Relaxed structures: ScBiAl2O6

In ScBiAl2O6 at 5 GPa, every Bi atom was replaced by Ti or Y. Each began in the structure of ScBiAl2O6, and the atoms and the lattice relaxed at 5 GPa within its symmetry.

ScTiAl2O6 (I-42m), at 5 GPa, spin-polarized, relaxed in LDA (GPAW):
{"group": "I-42m", "cell": {"a": 4.969, "c": 7.099}, "sites": [["Al", "4d", 0, 0.5, 0.25], ["O", "4c", 0, 0.5, 0], ["O", "8i", 0.1669, 0.1669, 0.7428], ["Sc", "2a", 0, 0, 0], ["Ti", "2b", 0, 0, 0.5]]}

ScYAl2O6 (I-42m), at 5 GPa, relaxed in LDA (GPAW):
{"group": "I-42m", "cell": {"a": 5.048, "c": 7.227}, "sites": [["Al", "4d", 0, 0.5, 0.25], ["O", "4c", 0, 0.5, 0], ["O", "8i", 0.1791, 0.1791, 0.7639], ["Sc", "2a", 0, 0, 0], ["Y", "2b", 0, 0, 0.5]]}
